Relaxed structures: Ba2SrTi3O9

One point defect at a time was put into Ba2SrTi3O9: O vacancy (site 1 of 9); Ba vacancy (site 1 of 2); Ti-on-Ba antisite (site 2 of 2). The perfect cell has 30 atoms. Its lattice was held, and the atoms relaxed.

Ba2SrTi3O9 (Pm), relaxed in r2SCAN:
{"group": "Pm", "cell": {"a": 4.002, "b": 3.945, "c": 12.02, "beta": 90.26}, "sites": [["Ba", "1a", 0.0023, 0, 0.9962], ["Ba", "1a", 0.0037, 0, 0.3347], ["O", "1a", 0.4856, 0, 0.8312], ["O", "1a", 0.4878, 0, 0.1708], ["O", "1a", 0.4884, 0, 0.511], ["O", "1b", 0.4831, 0.5, 0.6709], ["O", "1b", 0.4916, 0.5, 0.0054], ["O", "1b", 0.4924, 0.5, 0.3433], ["O", "1b", 0.9808, 0.5, 0.8295], ["O", "1b", 0.9813, 0.5, 0.17], ["O", "1b", 0.9822, 0.5, 0.5109], ["Sr", "1a", 0.0115, 0, 0.6636], ["Ti", "1b", 0.515, 0.5, 0.8227], ["Ti", "1b", 0.516, 0.5, 0.1606], ["Ti", "1b", 0.5179, 0.5, 0.4995]]}

A neutral O vacancy (site 1 of 9) in Ba2SrTi3O9 (Pm), 30-atom cell, spin-polarized, relaxed in r2SCAN:
29
Lattice="-4.0021 3.9451 0.0003 4.0021 3.9451 -0.0003 0.0543 3.9451 -12.0201" pbc="T T T"
Ba 0.036 3.947 -11.957
Ba 0.036 7.888 -11.957
O 0.03 5.918 -10.011
O -1.971 7.89 -10.008
O 2.031 7.89 -10.009
O 0.03 9.863 -10.018
Ti -1.966 5.918 -9.924
Ti 2.022 5.918 -9.923
O -1.959 5.918 -7.993
O 2.003 5.918 -7.993
Ba 0.022 3.947 -7.948
Ba 0.022 7.888 -7.948
O 4.015 5.918 -5.983
O -1.987 3.945 -5.91
O 2.015 3.945 -5.911
Ti -2.004 5.918 -5.906
Ti 2.036 5.918 -5.906
O 0.014 5.918 -5.816
Sr 0.008 3.937 -4.075
Sr 0.008 7.898 -4.075
O -2.164 5.918 -3.965
O 2.179 5.918 -3.961
O -0.006 5.918 -2.192
O -2.01 3.945 -2.074
O 1.992 3.945 -2.074
Ti -1.89 5.918 -2.018
Ti 1.875 5.918 -2.018
O 1.948 1.973 -0.103
O 2.02 5.918 -0.101

A neutral O vacancy (site 1 of 9) in Ba2SrTi3O9 (Pm), 30-atom cell, spin-polarized, relaxed in PBEsol (doubtful):
29
Lattice="-3.969 3.9306 -0.0029 3.969 3.9306 0.0029 0.0443 3.9306 -11.9027" pbc="T T T"
Ba 0.027 3.926 -11.835
Ba 0.027 7.866 -11.835
Ti -1.952 5.896 -9.871
O 0.022 5.896 -9.911
Ti 1.995 5.896 -9.868
O -1.963 7.861 -9.905
O 2.006 7.861 -9.902
O 0.022 9.827 -9.921
Ba 0.016 3.931 -7.893
O -1.941 5.896 -7.888
O 1.972 5.896 -7.886
Ba 0.016 7.861 -7.893
Ti -1.994 5.896 -5.898
Ti 2.015 5.896 -5.895
O 3.978 5.896 -5.935
O -1.975 3.931 -5.845
O 1.994 3.931 -5.842
O 0.009 5.896 -5.739
Sr 0.005 3.92 -4.066
Sr 0.005 7.872 -4.066
O -2.195 5.896 -3.897
O 2.2 5.896 -3.89
O -0.008 5.896 -2.138
O -1.996 3.931 -2.032
O 1.973 3.93 -2.029
Ti -1.873 5.896 -2.015
Ti 1.856 5.896 -2.012
O -1.957 1.965 -0.067
O 1.925 1.965 -0.066

A neutral Ba vacancy (site 1 of 2) in Ba2SrTi3O9 (Pm), 30-atom cell, spin-polarized, relaxed in r2SCAN:
29
Lattice="-4.0021 3.9451 0.0003 4.0021 3.9451 -0.0003 0.0543 3.9451 -12.0201" pbc="T T T"
Ti -1.891 5.93 -10.209
Ti 2.111 5.905 -10.209
O -0.039 5.883 -9.984
O -2.041 7.89 -9.975
O 2.034 7.89 -9.981
O -0.039 9.897 -9.984
Ba 0.043 7.89 -8.075
Ba 0.038 3.945 -7.988
O -2.002 5.919 -7.847
O 2 5.917 -7.848
Ti -1.92 5.918 -5.979
Ti 2.082 5.917 -5.98
O -0.041 5.917 -5.851
O 3.961 5.919 -5.852
O -2.026 3.945 -5.844
O 1.982 3.945 -5.842
Sr 0.043 7.89 -4.026
Sr 0.056 3.945 -3.928
O -2.05 5.923 -3.936
O 1.952 5.912 -3.936
O -0.064 1.938 -2.093
O -2.059 3.945 -2.091
O 1.994 3.945 -2.078
O -0.064 5.952 -2.093
Ti -1.905 5.903 -2.019
Ti 2.097 5.933 -2.019
O 1.976 1.974 -0.013
O 1.976 5.916 -0.013
Ba 0.013 7.89 -0.05

A neutral Ba vacancy (site 1 of 2) in Ba2SrTi3O9 (Pm), 30-atom cell, spin-polarized, relaxed in PBEsol (doubtful):
29
Lattice="-3.969 3.9306 -0.0029 3.969 3.9306 0.0029 0.0443 3.9306 -11.9027" pbc="T T T"
Ti -1.901 5.9 -10.072
Ti 2.068 5.892 -10.069
O -0.029 5.861 -9.875
O -2.025 7.861 -9.873
O 2.012 7.861 -9.871
O -0.028 9.862 -9.875
Ba 0.031 7.861 -7.988
Ba 0.027 3.931 -7.904
O -1.991 5.897 -7.811
O 1.978 5.895 -7.808
Ti -1.923 5.896 -5.922
Ti 2.046 5.896 -5.919
O 1.962 3.931 -5.808
O -0.033 5.896 -5.815
O 3.936 5.895 -5.812
O 1.958 7.861 -5.813
Sr 0.038 7.861 -3.97
Sr 0.049 3.931 -3.872
O -2.031 5.898 -3.919
O 1.938 5.894 -3.916
O -0.053 1.933 -2.071
O -2.046 3.931 -2.071
O 1.982 3.931 -2.06
O -0.053 5.928 -2.071
Ti -1.904 5.888 -1.99
Ti 2.065 5.904 -1.987
O 1.956 1.969 -0.004
O 1.956 5.892 -0.004
Ba 0.011 7.861 -0.041

A neutral Ti-on-Ba antisite (site 2 of 2) in Ba2SrTi3O9 (Pm), 30-atom cell, spin-polarized, relaxed in r2SCAN:
30
Lattice="-4.0021 3.9451 0.0003 4.0021 3.9451 -0.0003 0.0543 3.9451 -12.0201" pbc="T T T"
O 2.016 5.952 -11.883
O 2.016 9.828 -11.883
Ti -1.901 5.827 -10.014
Ti 2.101 6.008 -10.015
O -1.748 7.89 -9.979
O 1.776 7.89 -9.905
O 0 5.558 -9.797
O 0 10.223 -9.797
Ti 0.818 3.945 -8.677
O 1.857 5.615 -7.908
O -2.145 6.22 -7.907
Ba 0.094 7.89 -7.898
Ti -1.924 5.941 -6.014
Ti 2.078 5.895 -6.014
O 1.964 7.89 -5.983
O 3.903 5.873 -5.867
O -0.099 5.962 -5.867
O 1.942 3.945 -5.745
Sr -0.013 3.945 -4.112
O -2.073 5.838 -3.961
O 1.929 5.997 -3.961
Sr 0.01 7.89 -4.042
O 1.973 3.945 -2.07
Ti -2.01 5.913 -2.146
Ti 1.992 5.922 -2.146
O -0.06 1.988 -2.034
O -2.061 3.945 -1.971
O -0.06 5.902 -2.034
Ba -0.03 3.945 -0.089
Ba -0.01 7.89 -0.099

A neutral Ti-on-Ba antisite (site 2 of 2) in Ba2SrTi3O9 (Pm), 30-atom cell, spin-polarized, relaxed in PBEsol (doubtful):
30
Lattice="-3.969 3.9306 -0.0029 3.969 3.9306 0.0029 0.0443 3.9306 -11.9027" pbc="T T T"
O 1.984 5.934 -11.8
O 1.984 9.789 -11.8
Ti -1.918 5.806 -9.922
Ti 2.051 5.986 -9.919
O -1.7 7.861 -9.922
O 1.726 7.861 -9.825
O -0.004 5.476 -9.698
O -0.004 10.247 -9.698
Ti 0.857 3.931 -8.634
O 1.817 5.512 -7.856
O -2.152 6.28 -7.859
Ba 0.103 7.861 -7.788
O 1.974 7.861 -5.97
Ti -1.925 5.922 -5.897
Ti 2.044 5.87 -5.894
O 3.889 5.833 -5.812
O -0.08 5.959 -5.815
O 1.924 3.931 -5.654
Sr -0.032 3.931 -4.054
Sr -0.002 7.861 -3.98
O -2.048 5.786 -3.933
O 1.921 6.006 -3.93
O 1.963 3.931 -2.073
Ti -2.023 5.889 -2.081
Ti 1.946 5.903 -2.079
O -0.047 1.985 -2.001
O -0.047 5.877 -2.001
O -2.045 3.931 -1.946
Ba -0.035 3.931 -0.104
Ba -0.03 7.861 -0.112
